Relaxed structures: YSO

In YSO, every S atom was replaced by Se or Te. Each began in the structure of YSO, and the atoms and the lattice relaxed within its symmetry.

YSO (Cmce), relaxed in SG4 (VASP):
{"group": "Cmce", "cell": {"a": 12.3, "b": 5.599, "c": 5.592}, "sites": [["O", "8e", 0.25, 0.243, 0.75], ["S", "8f", 0, 0.1318, 0.3677], ["Y", "8d", 0.1637, 0, 0]]}

YSO (Cmce), relaxed in r2SCAN+D3(BJ) (our DFT code):
{"group": "Cmce", "cell": {"a": 12.347, "b": 5.647, "c": 5.639}, "sites": [["O", "8e", 0.25, 0.2422, 0.75], ["S", "8f", 0, 0.1303, 0.3691], ["Y", "8d", 0.1641, 0, 0]]}

YSO (Cmce), relaxed in ωB97X (VASP):
{"group": "Cmce", "cell": {"a": 12.465, "b": 5.712, "c": 5.702}, "sites": [["O", "8e", 0.25, 0.2414, 0.75], ["S", "8f", 0, 0.1265, 0.3728], ["Y", "8d", 0.1647, 0, 0]]}

YSO (Cmce), relaxed in BLYP (SIESTA):
{"group": "Cmce", "cell": {"a": 12.711, "b": 5.77, "c": 5.76}, "sites": [["O", "8e", 0.25, 0.2421, 0.75], ["S", "8f", 0, 0.1323, 0.3669], ["Y", "8d", 0.1652, 0, 0]]}

YSeO (Cmce), relaxed in PBEsol (our DFT code):
{"group": "Cmce", "cell": {"a": 12.706, "b": 5.756, "c": 5.748}, "sites": [["O", "8e", 0.25, 0.2425, 0.75], ["Se", "8f", 0, 0.1474, 0.3518], ["Y", "8d", 0.1702, 0, 0]]}

YSeO (Cmce), relaxed in SG4 (VASP):
{"group": "Cmce", "cell": {"a": 12.698, "b": 5.747, "c": 5.741}, "sites": [["O", "8e", 0.25, 0.2426, 0.75], ["Se", "8f", 0, 0.1478, 0.3514], ["Y", "8d", 0.1701, 0, 0]]}

YSeO (Cmce), relaxed in r2SCAN+D3(BJ) (our DFT code):
{"group": "Cmce", "cell": {"a": 12.695, "b": 5.803, "c": 5.793}, "sites": [["O", "8e", 0.25, 0.2413, 0.75], ["Se", "8f", 0, 0.1441, 0.355], ["Y", "8d", 0.1701, 0, 0]]}

YSeO (Cmce), relaxed in HSE06 (our DFT code):
{"group": "Cmce", "cell": {"a": 12.777, "b": 5.804, "c": 5.794}, "sites": [["O", "8e", 0.25, 0.2415, 0.75], ["Se", "8f", 0, 0.1435, 0.3556], ["Y", "8d", 0.1707, 0, 0]]}

YSeO (Cmce), relaxed in ωB97X (VASP):
{"group": "Cmce", "cell": {"a": 12.808, "b": 5.885, "c": 5.869}, "sites": [["O", "8e", 0.25, 0.2395, 0.75], ["Se", "8f", 0, 0.1391, 0.3597], ["Y", "8d", 0.1705, 0, 0]]}

YSeO (Cmce), relaxed in BLYP (SIESTA):
{"group": "Cmce", "cell": {"a": 13.104, "b": 5.942, "c": 5.927}, "sites": [["O", "8e", 0.25, 0.2409, 0.75], ["Se", "8f", 0, 0.1477, 0.3509], ["Y", "8d", 0.1714, 0, 0]]}

YTeO (Cmce), relaxed in PBEsol (our DFT code):
{"group": "Cmce", "cell": {"a": 13.289, "b": 6.066, "c": 6.0}, "sites": [["O", "8e", 0.25, 0.2402, 0.75], ["Te", "8f", 0, 0.1611, 0.3254], ["Y", "8d", 0.1813, 0, 0]]}

YTeO (Cmce), relaxed in SG4 (VASP):
{"group": "Cmce", "cell": {"a": 13.315, "b": 6.052, "c": 5.981}, "sites": [["O", "8e", 0.25, 0.2402, 0.75], ["Te", "8f", 0, 0.1593, 0.3196], ["Y", "8d", 0.1812, 0, 0]]}

YTeO (Cmce), relaxed in r2SCAN+D3(BJ) (our DFT code):
{"group": "Cmce", "cell": {"a": 13.23, "b": 6.11, "c": 6.079}, "sites": [["O", "8e", 0.25, 0.2379, 0.75], ["Te", "8f", 0, 0.1596, 0.3366], ["Y", "8d", 0.181, 0, 0]]}

YTeO (Cmce), relaxed in HSE06 (our DFT code):
{"group": "Cmce", "cell": {"a": 13.284, "b": 6.122, "c": 6.083}, "sites": [["O", "8e", 0.25, 0.2372, 0.75], ["Te", "8f", 0, 0.1573, 0.3388], ["Y", "8d", 0.1812, 0, 0]]}

YSeO (Cmce), held on the lattice of YSO, relaxed in r2SCAN (our DFT code):
{"group": "Cmce", "cell": {"a": 12.414, "b": 5.668, "c": 5.659}, "sites": [["O", "8e", 0.25, 0.2424, 0.75], ["Se", "8f", 0, 0.1458, 0.3535], ["Y", "8d", 0.1681, 0, 0]]}

YSeO (Cmce), held on the lattice of YSO, relaxed in PBEsol (our DFT code):
{"group": "Cmce", "cell": {"a": 12.324, "b": 5.606, "c": 5.599}, "sites": [["O", "8e", 0.25, 0.2435, 0.75], ["Se", "8f", 0, 0.149, 0.3503], ["Y", "8d", 0.1678, 0, 0]]}

YSeO (Cmce), held on the lattice of YSO, relaxed in SG4 (VASP):
{"group": "Cmce", "cell": {"a": 12.3, "b": 5.599, "c": 5.592}, "sites": [["O", "8e", 0.25, 0.2435, 0.75], ["Se", "8f", 0, 0.1495, 0.3499], ["Y", "8d", 0.1678, 0, 0]]}

YSeO (Cmce), held on the lattice of YSO, relaxed in r2SCAN+D3(BJ) (our DFT code):
{"group": "Cmce", "cell": {"a": 12.347, "b": 5.647, "c": 5.639}, "sites": [["O", "8e", 0.25, 0.2425, 0.75], ["Se", "8f", 0, 0.146, 0.3533], ["Y", "8d", 0.1678, 0, 0]]}

YSeO (Cmce), held on the lattice of YSO, relaxed in HSE06 (our DFT code):
{"group": "Cmce", "cell": {"a": 12.415, "b": 5.648, "c": 5.641}, "sites": [["O", "8e", 0.25, 0.2427, 0.75], ["Se", "8f", 0, 0.1455, 0.3538], ["Y", "8d", 0.1683, 0, 0]]}
